Computed properties of Cu2Ti3CrS8 (R-3m)

This crystal was built from CuTi2S4 (Fd-3m) by replacing 25% of the Ti by Cr in an ordered pattern.

Method
PBEsol: plane-wave DFT (VASP), gave the structure
SevenNet-0: machine-learned potential, relaxed for itself

Computing times, on virtual CPUs of a shared server
Method | k-points | One run
PBEsol (VASP) | 6×6×6 | 3.6 min on 12 CPUs
SevenNet-0 | n/a | under 1 s on 1 CPU
One run is the wall time to compute the 14-atom cell from scratch, at fixed geometry with those k-points, plus any analysis of its bands, orbitals and charges, which differs between methods.

The density of states is a broadened average over interpolated bands, and can be 20% or more from the value at the Fermi level itself. The orbitals' densities at the program's own Fermi level add up to more than the PBEsol density of states. Two such values in three are over 10% too low, and some by half. The formation energy's elemental references include the S8 molecule. The spins were started parallel, and another order may lie lower.

Structure
Trigonal, R-3m (No. 166, hexagonal axes), with a = 6.920 Å, c = 17.196 Å
S 18h (0.1745, 0.3491, 0.0834), 6c (0, 0, 0.2541)
Cr 3b (0, 0, 1/2)
Ti 9e (0, 1/2, 0)
Cu 6c (0, 0, 0.1257)

Properties
Property | Method and value
Formation energy (eV/atom) | PBEsol gives −1.090, SevenNet-0 gives −1.053
Spin moment per atom (μB) | PBEsol gives 0.19
Volume per atom (Å³) | PBEsol gives 16.98, SevenNet-0 gives 17.84
Bulk modulus (GPa) | SevenNet-0 gives 90
Density of states within 0.4 eV of E_F (states/eV per atom) | PBEsol gives 0.35

It has no band gap in PBEsol, and the states at the Fermi level are mainly Ti d.

Stability
At 0 K, SevenNet-0 finds no imaginary vibration at the zone centre.